Relaxed structures: Pt3In2Sb

Films of Pt3In2Sb with (010) faces were cut to different thicknesses. Each has the bulk's composition, and bare surfaces. Indices refer to the conventional cell of the ordered crystal (Cmcm). The in-plane lattice was held at the bulk's, and all atoms relaxed.

Pt3In2Sb (Cmcm), relaxed in PBEsol:
{"group": "Cmcm", "cell": {"a": 12.375, "b": 7.104, "c": 5.472}, "sites": [["In", "8g", 0.1718, 0.1623, 0.75], ["Pt", "4a", 0, 0, 0], ["Pt", "8e", 0.1593, 0.5, 0], ["Sb", "4c", 0, 0.3238, 0.25]]}

The (010) surface of Pt3In2Sb (Cmcm), 3.5 Å film, relaxed in r2SCAN:
12
Lattice="5.5128 0 0 0 12.4159 0 0 0 15.4847" pbc="T T F"
Sb 4.135 0 6.261
In 1.378 3.948 7.286
In 1.378 8.468 7.286
Pt 0 1.644 7.742
Pt 2.756 1.644 7.742
Pt 0 6.208 7.742
Pt 2.756 6.208 7.742
Pt 0 10.772 7.742
Pt 2.756 10.772 7.742
In 4.135 3.948 8.198
In 4.135 8.468 8.198
Sb 1.378 0 9.224

The (010) surface of Pt3In2Sb (Cmcm), 3.5 Å film, relaxed in PBEsol:
12
Lattice="5.4725 0 0 0 12.3742 0 0 0 15.4847" pbc="T T F"
Sb 4.104 0 6.257
In 1.368 3.934 7.268
In 1.368 8.44 7.268
Pt 0 1.638 7.742
Pt 2.736 1.638 7.742
Pt 0 6.187 7.742
Pt 2.736 6.187 7.742
Pt 0 10.736 7.742
Pt 2.736 10.736 7.742
In 4.104 3.934 8.217
In 4.104 8.44 8.217
Sb 1.368 0 9.227

The (010) surface of Pt3In2Sb (Cmcm), 7.1 Å film, relaxed in r2SCAN:
24
Lattice="5.5128 0 0 0 12.4159 0 0 0 19.0283" pbc="T T F"
Sb 4.135 0 6.604
In 4.135 4.031 6.932
In 4.135 8.385 6.932
Pt 0.031 6.208 7.637
Pt 2.725 6.208 7.637
Pt 0.008 1.889 7.891
Pt 2.749 1.889 7.891
Pt 0.008 10.527 7.891
Pt 2.749 10.527 7.891
In 1.378 4.111 8.737
In 1.378 8.305 8.737
Sb 1.378 0 9.107
Sb 4.135 6.208 9.921
In 4.135 2.097 10.291
In 4.135 10.319 10.291
Pt 2.764 4.319 11.137
Pt 5.505 4.319 11.137
Pt 2.764 8.097 11.137
Pt 5.505 8.097 11.137
Pt 2.787 0 11.392
Pt 5.482 0 11.392
In 1.378 2.177 12.096
In 1.378 10.239 12.096
Sb 1.378 6.208 12.424

The (010) surface of Pt3In2Sb (Cmcm), 7.1 Å film, relaxed in PBEsol:
24
Lattice="5.4725 0 0 0 12.3742 0 0 0 19.0283" pbc="T T F"
Sb 4.104 0 6.62
In 4.104 4.009 6.951
In 4.104 8.366 6.951
Pt 0.032 6.187 7.62
Pt 2.704 6.187 7.62
Pt 0.01 1.88 7.904
Pt 2.726 1.88 7.904
Pt 0.01 10.494 7.904
Pt 2.726 10.494 7.904
In 1.368 4.101 8.737
In 1.368 8.273 8.737
Sb 1.368 0 9.131
Sb 4.104 6.187 9.897
In 4.104 2.086 10.291
In 4.104 10.288 10.291
Pt 2.746 4.307 11.124
Pt 5.462 4.307 11.124
Pt 2.746 8.067 11.124
Pt 5.462 8.067 11.124
Pt 2.769 0 11.408
Pt 5.44 0 11.408
In 1.368 2.179 12.077
In 1.368 10.196 12.077
Sb 1.368 6.187 12.408

The (010) surface of Pt3In2Sb (Cmcm), 10.6 Å film, relaxed in r2SCAN:
36
Lattice="5.5128 0 0 0 12.4159 0 0 0 22.5719" pbc="T T F"
Sb 4.135 0 6.479
In 4.135 4.099 6.927
In 4.135 8.316 6.927
Pt 0.015 1.918 7.731
Pt 2.741 1.918 7.731
Pt 0.015 10.498 7.731
Pt 2.741 10.498 7.731
Pt 0.033 6.208 7.828
Pt 2.724 6.208 7.828
In 1.378 4.045 8.849
In 1.378 8.371 8.849
Sb 1.378 0 8.965
In 4.135 2.096 10.115
Sb 4.135 6.208 10.09
In 4.135 10.32 10.115
Pt 0 0 11.286
Pt 2.756 0 11.286
Pt 0 4.208 11.286
Pt 2.756 4.208 11.286
Pt 0 8.208 11.286
Pt 2.756 8.208 11.286
In 1.378 2.096 12.457
Sb 1.378 6.208 12.482
In 1.378 10.32 12.457
Sb 4.135 0 13.607
In 4.135 4.045 13.722
In 4.135 8.371 13.722
Pt 2.789 6.208 14.743
Pt 5.48 6.208 14.743
Pt 2.772 1.918 14.841
Pt 5.497 1.918 14.841
Pt 2.772 10.498 14.841
Pt 5.497 10.498 14.841
In 1.378 4.099 15.645
In 1.378 8.316 15.645
Sb 1.378 0 16.093

The (010) surface of Pt3In2Sb (Cmcm), 10.6 Å film, relaxed in PBEsol:
36
Lattice="5.4725 0 0 0 12.3742 0 0 0 22.5719" pbc="T T F"
Sb 4.104 0 6.493
In 4.104 4.087 6.958
In 4.104 8.287 6.958
Pt 0.017 1.909 7.734
Pt 2.719 1.909 7.734
Pt 0.017 10.465 7.734
Pt 2.719 10.465 7.734
Pt 0.035 6.187 7.843
Pt 2.701 6.187 7.843
In 1.368 4.026 8.865
In 1.368 8.348 8.865
Sb 1.368 0 8.974
In 4.104 2.087 10.114
Sb 4.104 6.187 10.098
In 4.104 10.287 10.114
Pt 0 0 11.286
Pt 2.736 0 11.286
Pt 0 4.19 11.286
Pt 2.736 4.19 11.286
Pt 0 8.184 11.286
Pt 2.736 8.184 11.286
In 1.368 2.087 12.458
Sb 1.368 6.187 12.473
In 1.368 10.287 12.458
Sb 4.104 0 13.598
In 4.104 4.026 13.707
In 4.104 8.348 13.707
Pt 2.771 6.187 14.729
Pt 5.437 6.187 14.729
Pt 2.753 1.909 14.838
Pt 5.455 1.909 14.838
Pt 2.753 10.465 14.838
Pt 5.455 10.465 14.838
In 1.368 4.087 15.614
In 1.368 8.287 15.614
Sb 1.368 0 16.079
